Relaxed structures: La2ScAlO6

Hydrostatic pressure was applied to La2ScAlO6. The atoms and the lattice relaxed at each pressure.

La2ScAlO6 (P4/mmm), at 6 GPa, relaxed in r2SCAN (VASP):
{"group": "P4/mmm", "cell": {"a": 3.91, "c": 7.687}, "sites": [["Al", "1b", 0, 0, 0.5], ["La", "2h", 0.5, 0.5, 0.2582], ["O", "2e", 0, 0.5, 0.5], ["O", "2f", 0, 0.5, 0], ["O", "2g", 0, 0, 0.2661], ["Sc", "1a", 0, 0, 0]]}
